Relaxed structures from a DFT study of interstitial B in LiNbO3 (R3c)

They can include metastable forms and reference structures, such as a clean host or a free molecule. Learned potentials proposed many of the starting structures, and made any amorphous part.

A periodic cell (BLi38Nb38O114, charge +3), relaxed in r2SCAN:
191
Lattice="7.7065 10.3818 4.6279 12.8441 -1.4831 -4.6279 -5.1376 11.8649 -4.6279" pbc="T T T"
O 8.4 8.967 -7.683
O 6.13 10.512 -7.679
O 8.597 11.702 -7.68
Li 5.122 8.911 -7.027
Li 10.285 8.893 -6.954
Li 7.688 13.347 -6.897
Nb 7.742 10.445 -6.295
Nb 10.263 5.926 -6.243
Nb 2.565 10.406 -6.239
Nb 10.275 14.833 -6.228
O 12.129 3.008 -5.396
O 9.275 4.564 -5.356
O 6.813 5.754 -5.357
O 4.449 7.479 -5.361
O 9.594 7.476 -5.357
O 1.569 9.029 -5.377
O 6.747 9.011 -5.386
O 11.796 9.054 -5.388
O 4.254 10.216 -5.386
O 9.372 10.221 -5.353
O 1.869 11.929 -5.353
O 7.014 11.924 -5.367
O 12.164 11.929 -5.352
O 4.12 13.451 -5.355
O 9.266 13.479 -5.368
O 6.787 14.646 -5.359
O 11.942 14.657 -5.353
O 9.588 16.383 -5.373
O 11.855 17.925 -5.355
O 11.94 5.737 -5.329
O -0.89 10.198 -5.342
Li 2.543 7.407 -4.998
Li 10.139 2.904 -4.672
Li 7.697 16.319 -4.651
Li 7.735 7.384 -4.645
Li 12.62 7.534 -4.644
Li -0.004 11.864 -4.631
Li 5.118 11.882 -4.617
Li 10.27 11.895 -4.631
Li 12.845 16.328 -4.62
Nb 12.631 4.205 -4.001
Nb 5.291 8.938 -4.047
Nb 10.261 0.013 -3.911
Nb 7.706 4.456 -3.921
Nb 0.013 8.897 -3.919
Nb 10.233 8.907 -3.941
Nb -2.546 13.361 -3.945
Nb 2.549 13.371 -3.919
Nb 7.693 13.354 -3.913
Nb 12.846 13.362 -3.92
Nb 10.26 17.806 -3.919
Nb 15.414 17.803 -3.919
O 13.697 5.967 -3.266
O 10.952 1.577 -3.063
O 3.559 3.074 -3.061
O 3.336 5.936 -3.087
O 6.113 7.549 -3.053
O 11.294 7.548 -3.095
O 13.74 8.718 -3.063
O 3.472 8.853 -3.076
O 5.826 10.45 -3.064
O -1.577 11.998 -3.056
O 3.568 12.013 -3.056
O 8.697 11.99 -3.056
O 13.851 11.986 -3.061
O -1.898 14.907 -3.052
O 8.385 14.891 -3.056
O 6.14 16.442 -3.066
O 10.942 19.351 -3.06
O 8.591 -0.155 -3.041
O 5.826 1.55 -3.035
O 8.692 3.091 -3.042
O 13.795 3.09 -3.045
O 6.033 4.257 -3.044
O 11.096 4.321 -2.997
O 8.382 6.011 -3.049
O 1.034 7.53 -3.03
O -1.651 8.708 -3.028
O 8.58 8.734 -3.05
O 0.69 10.43 -3.033
O 10.963 10.438 -3.045
O 16.112 10.445 -3.027
O 0.88 13.173 -3.036
O 6.021 13.165 -3.031
O 11.169 13.17 -3.045
O 16.301 13.171 -3.032
O 3.246 14.899 -3.047
O 13.529 14.898 -3.048
O 16.414 16.442 -3.041
O 0.997 16.456 -3.049
O 11.264 16.453 -3.046
O 3.48 17.629 -3.046
O 8.596 17.628 -3.037
O 13.742 17.622 -3.041
Li -0.026 5.969 -2.413
Li 2.566 10.517 -2.377
Li 10.274 14.852 -2.369
Li 7.694 1.494 -2.303
Li 5.251 5.872 -2.291
Li 10.269 5.984 -2.295
Li 7.699 10.407 -2.307
Li 12.865 10.396 -2.33
Li 5.127 14.837 -2.315
Li 15.41 14.842 -2.314
Li 0.002 14.852 -2.305
Li 7.711 19.284 -2.304
Li 15.501 5.92 -2.147
Nb 2.86 7.415 -2.022
Nb 5.138 2.985 -1.604
Nb 10.233 2.952 -1.573
Nb 7.712 7.405 -1.611
Nb 17.988 7.425 -1.594
Nb 12.832 7.476 -1.621
Nb 10.294 11.81 -1.649
Nb -0.018 11.883 -1.616
Nb 5.111 11.865 -1.608
Nb 15.385 11.884 -1.601
Nb 2.571 16.326 -1.606
Nb 7.681 16.308 -1.617
Nb 12.847 16.313 -1.611
Nb 5.151 20.76 -1.602
O 11.86 6.058 -0.801
O 4.291 7.242 -0.792
O 14.513 7.221 -0.775
O 4.084 10.466 -0.764
O 11.848 14.946 -0.752
O 9.377 16.115 -0.753
O 1.894 0.075 -0.746
O 4.137 1.612 -0.735
O 1.672 2.824 -0.73
O 6.807 2.801 -0.725
O 4.451 4.524 -0.736
O 9.573 4.503 -0.715
O 6.719 6.054 -0.74
O 9.384 7.251 -0.743
O 7.015 8.961 -0.728
O 12.15 8.953 -0.729
O 17.306 8.963 -0.72
O 9.278 10.5 -0.745
O 14.401 10.501 -0.745
O 19.567 10.512 -0.73
O 1.663 11.598 -0.743
O 6.788 11.664 -0.741
O 11.943 11.687 -0.732
O 17.072 11.666 -0.742
O 4.431 13.386 -0.717
O 9.555 13.383 -0.739
O 14.719 13.414 -0.719
O 6.695 14.942 -0.745
O 1.568 14.965 -0.736
O 4.246 16.131 -0.732
O 7.03 17.848 -0.72
O 1.893 17.867 -0.731
O 4.153 19.41 -0.728
O 1.684 20.587 -0.73
O 1.652 6.319 -0.546
O 1.834 8.661 -0.515
Li 7.63 13.316 -0.065
Li 2.592 4.492 0.042
Li 7.705 4.461 0.026
Li 5.118 8.895 0.009
Li 10.274 8.906 0.034
Li 15.406 8.895 -0.007
Li 2.54 13.357 -0.008
Li 12.85 13.359 0.007
Li 5.138 17.798 0.001
Li 2.577 22.233 -0.004
B 1.502 7.514 0.153
Nb 10.218 14.695 0.601
Nb 10.281 5.94 0.694
Nb 5.139 5.951 0.715
Nb 7.678 10.329 0.676
Nb 2.606 10.423 0.733
Nb 12.857 10.401 0.722
Nb 5.122 14.836 0.706
O 3.458 5.769 1.583
O 5.823 7.493 1.574
O 10.96 7.482 1.573
O 3.568 9.021 1.593
O 8.694 9.028 1.583
O 13.838 9.025 1.574
O 6.03 10.224 1.59
O 11.175 10.196 1.577
O 8.408 11.93 1.552
O 6.144 13.477 1.567
O 8.623 14.71 1.615
O 5.815 16.374 1.587
Li 7.711 7.414 2.331
Li 10.313 11.824 2.308
Li 5.13 11.889 2.344
Nb 7.753 13.228 2.929

A periodic cell (BLi16Nb16O48, charge -1), relaxed in r2SCAN:
81
Lattice="-5.1376 -8.8986 0 -10.2753 0 0 -5.1376 -2.9662 -9.2559" pbc="T T T"
Li -12.853 -7.38 -9.215
Li -7.683 -7.324 -9.21
Nb -12.901 -10.339 -8.662
Nb -17.945 -10.386 -8.612
Nb -10.227 -5.928 -8.575
Nb -15.344 -5.783 -8.613
O -14.538 -10.576 -7.687
O -12.18 -8.88 -7.668
O -9.231 -7.27 -7.694
O -6.788 -6.112 -7.667
O -6.749 -2.874 -7.661
O -17.288 -8.912 -7.556
O -14.384 -7.225 -7.635
O -11.898 -6.135 -7.644
O -9.622 -4.371 -7.626
O -11.919 -2.809 -7.55
O -9.299 -10.55 -7.547
O -14.659 -4.353 -7.54
Li -15.349 -8.842 -6.959
Li -10.278 -8.824 -6.975
Li -7.748 -4.483 -7.043
Li -12.754 -4.51 -6.917
Nb -7.626 -7.315 -6.276
Nb -5.332 -2.888 -6.347
Nb -12.899 -7.326 -6.227
Nb -10.231 -2.923 -6.233
Li -17.958 -10.239 -5.857
O -8.737 -8.683 -5.462
O -16.077 -10.258 -5.376
O -11.052 -10.267 -5.428
O -8.414 -5.835 -5.359
O -13.821 -8.738 -5.344
O -16.262 -7.507 -5.315
O -11.188 -7.549 -5.297
O -13.457 -5.769 -5.321
O -6.091 -4.306 -5.291
O -11.332 -4.205 -5.301
O -8.601 -3.122 -5.307
O -3.597 -2.771 -4.999
Li -12.864 -10.297 -4.583
Li -15.298 -5.862 -4.58
Li -10.335 -5.84 -4.631
Nb -10.209 -8.807 -4.04
Nb -15.423 -8.872 -3.925
Nb -7.665 -4.496 -3.921
Nb -12.755 -4.236 -3.771
B -3.619 -2.064 -3.769
O -11.973 -9.082 -3.042
O -9.539 -7.461 -2.952
O -14.69 -7.334 -3.011
O -11.829 -5.805 -2.963
O -6.687 -5.826 -3.003
O -9.353 -4.737 -3.02
O -4.214 -4.66 -2.988
O -7.134 -2.964 -2.95
O -4.728 -1.685 -3.019
O -9.26 -1.322 -3.042
O -6.725 -9.002 -2.946
O -11.67 -3.144 -2.671
Li -12.819 -7.395 -2.494
Li -9.897 -2.99 -2.304
Li -7.703 -7.45 -2.246
Li -5.358 -3.187 -2.159
Nb -2.56 -1.603 -1.844
Nb -7.636 -1.36 -1.663
Nb -10.33 -5.908 -1.605
Nb -5.078 -5.943 -1.601
O -8.312 -8.878 -0.762
O -13.581 -8.812 -0.692
O -11.229 -7.361 -0.689
O -6.068 -7.286 -0.679
O -13.698 -6.063 -0.659
O -8.566 -6.115 -0.738
O -5.83 -4.405 -0.71
O -8.69 -2.801 -0.715
O -3.582 -2.843 -0.716
O -11.166 -1.685 -0.639
O -6.067 -1.632 -0.647
O -10.899 -4.509 -0.534
Li -15.464 -8.899 -0.169
Li -5.011 -0.038 -0.063

A periodic cell (BLi16Nb16O48, charge +3), relaxed in HSE06:
81
Lattice="-5.1376 -8.8986 0 -10.2753 0 0 -5.1376 -2.9662 -9.2559" pbc="T T T"
Li -12.821 -7.438 -9.221
Li -10.229 -3.007 -9.248
Nb -17.807 -10.329 -8.615
Nb -15.404 -6.045 -8.619
Nb -12.867 -10.405 -8.493
Nb -10.306 -5.901 -8.532
Li -10.347 -8.782 -8.273
O -12.236 -8.854 -7.662
O -17.306 -8.839 -7.677
O -9.256 -7.229 -7.703
O -14.756 -4.408 -7.688
O -14.487 -10.62 -7.616
O -14.455 -7.232 -7.624
O -11.914 -6.184 -7.62
O -6.789 -6.094 -7.607
O -9.679 -4.388 -7.64
O -11.884 -2.78 -7.609
O -6.687 -2.793 -7.578
O -9.326 -10.325 -7.386
Li -7.815 -4.386 -6.971
Li -15.384 -8.923 -6.88
Li -12.79 -4.498 -6.933
Nb -7.653 -7.275 -6.329
Nb -5.142 -3.291 -6.31
B -9.555 -9.761 -6.163
Nb -12.8 -7.446 -6.172
Nb -10.306 -2.985 -6.19
O -10.644 -10.254 -5.47
O -8.773 -8.874 -5.486
O -16.045 -10.358 -5.303
O -13.862 -8.743 -5.331
O -16.419 -7.66 -5.332
O -13.484 -5.924 -5.328
O -8.399 -5.948 -5.299
O -6.169 -4.381 -5.289
O -11.307 -4.289 -5.317
O -13.822 -3.233 -5.335
O -8.653 -3.234 -5.317
O -11.231 -7.628 -5.207
Li -10.316 -5.927 -4.669
Li -15.388 -6.035 -4.618
Li -7.81 -1.51 -4.628
Li -12.782 -1.571 -4.507
Nb -15.442 -8.932 -3.903
Nb -12.866 -4.474 -3.891
Nb -7.748 -4.443 -3.86
Nb -10.331 -8.849 -3.782
O -11.951 -9.127 -2.97
O -6.794 -9.134 -3.018
O -14.814 -7.38 -3.04
O -9.613 -7.366 -2.963
O -11.875 -5.772 -2.981
O -6.773 -5.778 -2.979
O -9.396 -4.653 -2.973
O -4.239 -4.685 -3.007
O -12.254 -2.938 -3.02
O -7.101 -2.938 -3.022
O -9.289 -1.309 -2.983
O -4.163 -1.287 -3.007
Li -12.904 -7.398 -2.379
Li -10.341 -2.917 -2.384
Li -7.703 -7.459 -2.279
Li -5.144 -2.953 -2.323
Nb -5.179 -5.947 -1.666
Nb -10.242 -5.889 -1.615
Nb -2.594 -1.492 -1.573
Nb -7.763 -1.475 -1.539
O -8.324 -8.849 -0.682
O -11.287 -7.267 -0.701
O -8.697 -6.145 -0.661
O -10.973 -4.423 -0.665
O -8.737 -2.838 -0.681
O -3.622 -2.784 -0.718
O -11.23 -1.725 -0.712
O -6.115 -1.721 -0.691
O -13.528 -8.89 -0.624
O -6.141 -7.222 -0.638
O -13.866 -6.2 -0.635
O -5.762 -4.485 -0.631
Li -15.486 -8.942 -0.179
Li -2.689 -4.453 -0.106

A periodic cell (BLi16Nb16O48, charge +1), relaxed in HSE06:
81
Lattice="-5.1376 -8.8986 0 -10.2753 0 0 -5.1376 -2.9662 -9.2559" pbc="T T T"
Nb -17.983 -10.381 -8.6
Nb -12.881 -10.303 -8.542
Nb -10.333 -6.007 -8.537
Nb -15.322 -5.938 -8.536
O -6.834 -6.038 -7.829
O -9.527 -4.409 -7.816
O -6.775 -2.911 -7.841
O -9.347 -10.634 -7.72
O -17.378 -8.842 -7.716
O -11.819 -2.777 -7.711
O -14.464 -10.526 -7.612
O -12.183 -8.834 -7.624
O -14.403 -7.282 -7.617
O -9.345 -7.264 -7.611
O -11.948 -6.128 -7.615
O -14.721 -4.46 -7.61
Li -15.445 -8.902 -6.95
Li -10.264 -8.933 -6.948
Li -12.821 -4.423 -6.948
Li -7.707 -4.453 -6.722
Nb -7.716 -7.393 -6.275
Nb -10.249 -2.974 -6.28
Nb -5.152 -2.984 -6.273
Nb -12.846 -7.416 -6.198
O -16.028 -10.358 -5.42
O -10.903 -10.352 -5.41
O -8.701 -8.71 -5.422
O -16.363 -7.638 -5.399
O -8.333 -5.878 -5.382
O -11.282 -4.252 -5.393
O -6.161 -4.281 -5.385
O -13.803 -3.178 -5.411
O -8.63 -3.199 -5.377
O -13.85 -8.727 -5.309
O -11.207 -7.639 -5.307
O -13.472 -5.89 -5.306
Li -17.975 -10.382 -5.176
Li -10.275 -5.91 -4.65
Li -5.155 -5.948 -4.65
Li -7.685 -1.49 -4.648
Nb -15.412 -8.938 -3.946
Nb -10.242 -8.878 -3.941
Nb -12.875 -4.434 -3.94
Nb -7.706 -4.448 -3.9
O -6.835 -9.293 -3.147
O -9.631 -7.368 -3.054
O -4.22 -4.661 -3.054
O -12.331 -2.787 -3.137
O -9.267 -1.325 -3.053
O -3.95 -1.278 -3.146
O -11.842 -9.169 -3.043
O -14.861 -7.41 -3.042
O -6.72 -5.772 -3.044
O -11.834 -5.678 -3.035
O -9.347 -4.653 -3.047
O -7.055 -2.934 -3.043
B -2.568 -1.484 -2.686
Li -7.731 -7.597 -2.281
Li -12.846 -7.424 -2.347
Li -4.969 -2.899 -2.282
Li -10.421 -2.85 -2.283
Nb -10.26 -5.889 -1.615
Nb -5.185 -5.938 -1.619
Nb -7.681 -1.521 -1.616
O -13.441 -8.871 -0.766
O -11.291 -7.208 -0.764
O -13.81 -6.174 -0.758
O -8.492 -8.711 -0.662
O -6.17 -7.247 -0.746
O -8.642 -6.088 -0.683
O -10.899 -4.389 -0.736
O -5.823 -4.438 -0.687
O -3.628 -2.986 -0.651
O -8.659 -2.829 -0.689
O -11.004 -1.652 -0.661
O -6.058 -1.719 -0.736
Nb -2.567 -1.479 -0.321
Li -10.377 -8.868 -0.086
Li -15.335 -8.828 -0.086
Li -12.825 -4.547 -0.078
Li -7.711 -4.459 -0.003

A periodic cell (BLi16Nb16O48, net moment 1 μB), relaxed in HSE06:
81
Lattice="-5.1376 -8.8986 0 -10.2753 0 0 -5.1376 -2.9662 -9.2559" pbc="T T T"
Li -15.411 -3.011 -9.244
Nb -17.996 -10.379 -8.588
Nb -15.368 -5.967 -8.592
Nb -12.863 -10.365 -8.523
Nb -10.298 -5.946 -8.481
O -14.485 -10.549 -7.657
O -9.383 -10.541 -7.72
O -12.206 -8.851 -7.664
O -14.404 -7.271 -7.663
O -6.756 -6.139 -7.693
O -14.791 -4.448 -7.658
O -11.908 -2.831 -7.7
O -6.731 -2.806 -7.65
O -17.355 -8.923 -7.613
O -9.289 -7.238 -7.603
O -11.937 -6.119 -7.624
O -9.639 -4.402 -7.635
Li -7.71 -4.468 -7.298
Li -12.914 -4.472 -7.02
Li -15.391 -8.893 -6.907
Li -10.291 -8.888 -6.933
Nb -7.622 -7.449 -6.316
Nb -10.379 -2.898 -6.338
Nb -5.055 -2.907 -6.323
Nb -12.87 -7.408 -6.215
O -13.723 -3.153 -5.398
O -16.065 -10.346 -5.319
O -10.944 -10.269 -5.325
O -13.865 -8.734 -5.34
O -16.328 -7.677 -5.328
O -11.263 -7.607 -5.327
O -13.534 -5.906 -5.325
O -8.381 -5.86 -5.27
O -8.561 -3.072 -5.321
O -8.755 -8.692 -5.247
O -11.302 -4.343 -5.235
O -5.955 -4.308 -5.03
Li -15.398 -6.106 -4.816
Li -12.79 -10.3 -4.689
Li -7.698 -10.336 -4.629
Li -10.353 -6.081 -4.579
Nb -8.056 -4.415 -4.163
Nb -10.233 -8.989 -4.02
Nb -12.732 -4.402 -4.018
Nb -15.386 -8.927 -3.881
B -5.777 -4.265 -3.588
O -6.505 -5.535 -3.111
O -4.434 -4.393 -3.085
O -6.709 -3.187 -3.096
O -9.235 -1.384 -3.056
O -11.942 -9.193 -3.014
O -6.746 -9.103 -3
O -14.764 -7.385 -3.025
O -9.757 -7.331 -3.026
O -11.978 -5.746 -2.971
O -9.455 -4.611 -2.992
O -12.234 -2.91 -3.008
O -4.105 -1.28 -2.967
Li -12.834 -7.442 -2.428
Li -7.856 -7.529 -2.281
Li -10.29 -2.974 -2.247
Li -5.03 -2.754 -2.075
Nb -10.297 -5.989 -1.615
Nb -5.162 -5.949 -1.563
Nb -2.551 -1.488 -1.582
Nb -7.669 -1.45 -1.633
O -13.762 -6.121 -0.757
O -8.693 -2.814 -0.763
O -13.499 -8.919 -0.719
O -8.334 -8.854 -0.71
O -11.296 -7.272 -0.7
O -6.15 -7.25 -0.738
O -8.641 -6.173 -0.742
O -10.92 -4.428 -0.717
O -3.561 -2.773 -0.664
O -11.187 -1.687 -0.716
O -6.057 -1.727 -0.696
O -5.745 -4.448 -0.612
Li -10.273 -8.92 -0.096
Li -7.706 -4.46 -0.052
Li -12.803 -4.421 -0.077

A periodic cell (BLi16Nb16O48, charge -1), relaxed in HSE06:
81
Lattice="-5.1376 -8.8986 0 -10.2753 0 0 -5.1376 -2.9662 -9.2559" pbc="T T T"
Li -10.271 -11.821 -9.158
Nb -12.808 -10.352 -8.562
Nb -17.96 -10.404 -8.481
Nb -10.249 -5.952 -8.544
Nb -15.372 -5.918 -8.509
O -14.486 -10.63 -7.699
O -9.247 -7.256 -7.682
O -6.762 -6.17 -7.665
O -9.588 -4.444 -7.664
O -11.8 -2.851 -7.671
O -9.318 -10.658 -7.617
O -17.313 -8.906 -7.585
O -12.228 -8.834 -7.639
O -14.405 -7.258 -7.605
O -11.886 -6.14 -7.642
O -14.738 -4.454 -7.578
O -6.764 -2.765 -7.587
Li -15.393 -8.967 -6.964
Li -10.242 -8.966 -7.003
Li -12.758 -4.441 -6.969
Li -7.658 -4.435 -6.935
Nb -10.21 -2.978 -6.256
Nb -12.882 -7.359 -6.236
Nb -7.673 -7.372 -6.222
Nb -5.168 -2.98 -6.126
O -15.949 -10.322 -5.388
O -10.986 -10.191 -5.442
O -8.731 -8.676 -5.397
O -13.487 -5.814 -5.377
O -6.188 -4.418 -5.39
O -11.248 -4.263 -5.37
O -13.481 -2.83 -5.356
O -13.813 -8.672 -5.295
O -16.356 -7.635 -5.277
O -11.217 -7.531 -5.29
O -8.384 -5.907 -5.338
O -8.606 -3.193 -5.328
Li -17.786 -10.064 -4.828
Li -7.692 -1.511 -4.668
Li -5.129 -5.924 -4.566
Li -10.294 -5.833 -4.581
B -4.088 -2.714 -4.23
Nb -10.374 -8.808 -4.041
Nb -12.827 -4.322 -3.951
Nb -15.368 -8.944 -3.883
Nb -7.661 -4.497 -3.903
O -4.126 -1.542 -3.373
O -6.787 -9.188 -3.078
O -11.898 -9.148 -3.015
O -9.613 -7.486 -2.993
O -6.705 -5.817 -3.003
O -9.31 -4.721 -3.034
O -7.054 -2.984 -2.997
O -9.242 -1.384 -3.027
O -14.764 -7.533 -2.899
O -11.8 -5.784 -2.93
O -4.159 -5.004 -2.902
O -12.029 -2.978 -2.93
Li -12.819 -7.371 -2.265
Li -7.714 -7.443 -2.269
Li -10.164 -3.06 -2.319
Li -5.174 -3.128 -2.221
Nb -10.355 -5.95 -1.613
Nb -5.09 -5.944 -1.569
Nb -7.691 -1.492 -1.584
Nb -2.485 -1.528 -1.601
O -8.356 -8.94 -0.786
O -3.578 -2.829 -0.787
O -13.471 -8.915 -0.681
O -11.294 -7.283 -0.684
O -6.167 -7.322 -0.689
O -8.649 -6.191 -0.718
O -10.872 -4.421 -0.667
O -5.784 -4.427 -0.675
O -8.709 -2.813 -0.693
O -6.051 -1.717 -0.719
O -13.787 -6.197 -0.578
O -11.204 -1.663 -0.628
Li -7.712 -4.506 -0.069
Li -10.25 -8.887 -0.004
Li -12.818 -4.465 -0.027

A periodic cell (BLi16Nb16O48, charge +2, net moment 1 μB), relaxed in HSE06:
81
Lattice="-5.1376 -8.8986 0 -10.2753 0 0 -5.1376 -2.9662 -9.2559" pbc="T T T"
Li -12.838 -7.448 -9.21
Li -10.226 -3.007 -9.242
Nb -17.807 -10.35 -8.635
Nb -15.393 -6.056 -8.64
Nb -12.87 -10.404 -8.496
Nb -10.312 -5.9 -8.532
Li -10.339 -8.788 -8.254
O -12.224 -8.861 -7.665
O -17.328 -8.845 -7.682
O -9.284 -7.235 -7.694
O -14.732 -4.343 -7.666
O -14.496 -10.613 -7.621
O -14.416 -7.247 -7.626
O -11.913 -6.167 -7.618
O -6.829 -6.097 -7.574
O -9.674 -4.389 -7.642
O -11.884 -2.787 -7.605
O -6.701 -2.791 -7.57
O -9.332 -10.325 -7.379
Li -15.394 -8.902 -6.9
Li -12.811 -4.486 -6.937
Li -7.814 -4.401 -6.946
Nb -7.641 -7.259 -6.353
Nb -5.135 -3.289 -6.318
B -9.55 -9.76 -6.157
Nb -12.822 -7.44 -6.18
Nb -10.312 -2.983 -6.194
O -10.646 -10.25 -5.463
O -8.778 -8.88 -5.474
O -16.058 -10.362 -5.302
O -13.863 -8.747 -5.331
O -16.405 -7.674 -5.332
O -13.494 -5.921 -5.322
O -8.405 -5.928 -5.288
O -6.169 -4.389 -5.296
O -11.304 -4.292 -5.315
O -13.821 -3.227 -5.307
O -8.655 -3.214 -5.325
O -11.237 -7.622 -5.226
Li -10.307 -5.935 -4.691
Li -15.404 -6.035 -4.624
Li -7.831 -1.511 -4.586
Li -12.791 -1.576 -4.499
Nb -15.456 -8.919 -3.91
Nb -12.869 -4.474 -3.893
Nb -7.751 -4.459 -3.89
Nb -10.324 -8.849 -3.802
O -11.949 -9.11 -2.996
O -6.8 -9.135 -3.014
O -14.818 -7.376 -3.039
O -9.601 -7.367 -2.99
O -11.879 -5.786 -2.99
O -6.766 -5.776 -2.975
O -9.393 -4.65 -2.994
O -4.237 -4.683 -2.998
O -12.249 -2.941 -3.018
O -7.106 -2.927 -3.041
O -9.288 -1.301 -3.002
O -4.162 -1.289 -3.001
Li -12.913 -7.415 -2.379
Li -10.324 -2.927 -2.375
Li -7.71 -7.453 -2.279
Li -5.151 -2.948 -2.341
Nb -5.186 -5.949 -1.661
Nb -10.246 -5.887 -1.638
Nb -7.745 -1.493 -1.56
Nb -2.592 -1.498 -1.569
O -8.327 -8.861 -0.677
O -11.284 -7.28 -0.685
O -8.691 -6.163 -0.675
O -10.962 -4.436 -0.715
O -8.687 -2.826 -0.7
O -3.608 -2.797 -0.714
O -11.224 -1.722 -0.713
O -6.085 -1.716 -0.711
O -13.517 -8.878 -0.644
O -6.135 -7.233 -0.639
O -13.868 -6.196 -0.632
O -5.773 -4.49 -0.626
Li -10.327 -0.063 -0.168
Li -2.666 -4.462 -0.092

A periodic cell (BLi16Nb16O48, charge +3), relaxed in DD-RSH-CAM:
81
Lattice="-5.1376 -8.8986 0 -10.2753 0 0 -5.1376 -2.9662 -9.2559" pbc="T T T"
Li -12.813 -7.444 -9.21
Li -10.219 -3.008 -9.242
Nb -17.802 -10.323 -8.619
Nb -15.4 -6.042 -8.622
Nb -12.869 -10.404 -8.496
Nb -10.305 -5.902 -8.531
Li -10.35 -8.772 -8.237
O -12.254 -8.854 -7.671
O -17.316 -8.844 -7.678
O -9.248 -7.214 -7.706
O -14.793 -4.4 -7.682
O -14.476 -10.637 -7.62
O -14.444 -7.209 -7.628
O -11.895 -6.197 -7.613
O -6.772 -6.108 -7.6
O -9.695 -4.393 -7.642
O -11.875 -2.757 -7.615
O -6.685 -2.764 -7.566
O -9.295 -10.321 -7.379
Li -7.824 -4.376 -6.976
Li -15.373 -8.924 -6.875
Li -12.792 -4.499 -6.929
Nb -7.641 -7.273 -6.331
Nb -5.144 -3.277 -6.308
B -9.507 -9.756 -6.166
Nb -12.803 -7.447 -6.171
Nb -10.313 -2.985 -6.195
O -10.582 -10.264 -5.465
O -8.76 -8.854 -5.499
O -16.029 -10.36 -5.302
O -13.875 -8.726 -5.335
O -16.423 -7.671 -5.329
O -8.377 -5.959 -5.301
O -13.468 -5.934 -5.322
O -11.319 -4.271 -5.321
O -6.175 -4.345 -5.292
O -13.836 -3.268 -5.343
O -8.675 -3.253 -5.317
O -11.244 -7.649 -5.212
Li -10.32 -5.932 -4.69
Li -15.382 -6.034 -4.602
Li -7.899 -1.516 -4.582
Li -12.762 -1.585 -4.489
Nb -15.448 -8.922 -3.903
Nb -12.87 -4.48 -3.89
Nb -7.744 -4.447 -3.864
Nb -10.336 -8.858 -3.789
O -6.783 -9.154 -3.019
O -11.939 -9.148 -2.973
O -14.835 -7.384 -3.031
O -9.642 -7.376 -2.965
O -11.865 -5.754 -2.983
O -6.76 -5.758 -2.973
O -9.388 -4.678 -2.979
O -4.224 -4.705 -2.999
O -12.281 -2.939 -3.03
O -7.127 -2.944 -3.024
O -9.282 -1.288 -2.991
O -4.158 -1.268 -3.005
Li -12.902 -7.391 -2.393
Li -10.351 -2.912 -2.394
Li -7.709 -7.462 -2.287
Li -5.139 -2.951 -2.318
Nb -5.18 -5.949 -1.654
Nb -10.236 -5.888 -1.622
Nb -2.599 -1.491 -1.574
Nb -7.76 -1.473 -1.541
O -8.305 -8.855 -0.68
O -11.299 -7.242 -0.701
O -8.705 -6.165 -0.67
O -10.944 -4.421 -0.662
O -8.751 -2.814 -0.675
O -3.633 -2.765 -0.721
O -11.249 -1.735 -0.717
O -6.13 -1.741 -0.692
O -13.512 -8.897 -0.627
O -6.146 -7.212 -0.642
O -13.876 -6.213 -0.627
O -5.746 -4.496 -0.619
Li -15.492 -8.951 -0.218
Li -2.702 -4.442 -0.11

A periodic cell (BLi16Nb16O48, charge +1), relaxed in DD-RSH-CAM:
81
Lattice="-5.1376 -8.8986 0 -10.2753 0 0 -5.1376 -2.9662 -9.2559" pbc="T T T"
Nb -17.983 -10.38 -8.609
Nb -12.887 -10.3 -8.53
Nb -10.329 -6.006 -8.526
Nb -15.32 -5.939 -8.525
O -6.81 -6.072 -7.812
O -9.565 -4.414 -7.8
O -6.759 -2.876 -7.829
O -9.333 -10.656 -7.726
O -17.404 -8.845 -7.721
O -11.808 -2.754 -7.718
O -14.452 -10.531 -7.605
O -12.195 -8.838 -7.62
O -14.396 -7.271 -7.615
O -9.347 -7.249 -7.602
O -11.942 -6.146 -7.616
O -14.733 -4.472 -7.599
Li -15.446 -8.905 -6.947
Li -10.262 -8.931 -6.945
Li -12.822 -4.424 -6.947
Li -7.707 -4.453 -6.72
Nb -7.714 -7.397 -6.279
Nb -10.255 -2.973 -6.281
Nb -5.151 -2.98 -6.277
Nb -12.846 -7.418 -6.197
O -16.02 -10.36 -5.421
O -10.88 -10.354 -5.413
O -8.706 -8.698 -5.423
O -16.375 -7.655 -5.403
O -8.306 -5.883 -5.382
O -6.171 -4.254 -5.386
O -11.291 -4.236 -5.4
O -13.811 -3.189 -5.414
O -8.65 -3.218 -5.376
O -13.856 -8.711 -5.307
O -11.222 -7.652 -5.305
O -13.453 -5.898 -5.304
Li -17.977 -10.382 -5.159
Li -10.273 -5.907 -4.645
Li -5.158 -5.947 -4.645
Li -7.682 -1.493 -4.643
Nb -15.405 -8.933 -3.951
Nb -10.247 -8.876 -3.946
Nb -12.875 -4.438 -3.944
Nb -7.706 -4.447 -3.909
O -6.831 -9.296 -3.163
O -12.336 -2.785 -3.156
O -3.946 -1.271 -3.161
O -6.691 -5.735 -3.053
O -9.327 -4.697 -3.054
O -4.195 -4.668 -3.051
O -7.101 -2.928 -3.05
O -11.827 -9.192 -3.048
O -14.887 -7.41 -3.048
O -9.651 -7.385 -3.048
O -11.82 -5.651 -3.041
O -9.274 -1.299 -3.046
B -2.567 -1.482 -2.719
Li -7.747 -7.61 -2.265
Li -12.845 -7.423 -2.322
Li -4.949 -2.904 -2.265
Li -10.427 -2.827 -2.264
Nb -10.257 -5.883 -1.617
Nb -5.193 -5.937 -1.618
Nb -7.679 -1.527 -1.617
O -13.417 -8.874 -0.771
O -11.3 -7.184 -0.77
O -6.188 -7.231 -0.754
O -13.827 -6.194 -0.764
O -8.654 -6.099 -0.681
O -10.876 -4.383 -0.744
O -5.806 -4.442 -0.686
O -8.663 -2.811 -0.685
O -6.065 -1.741 -0.741
O -8.488 -8.715 -0.645
O -3.627 -2.983 -0.634
O -11.009 -1.652 -0.641
Nb -2.567 -1.481 -0.365
Li -10.384 -8.864 -0.092
Li -15.329 -8.823 -0.089
Li -12.823 -4.555 -0.082
Li -7.709 -4.458 -0.019
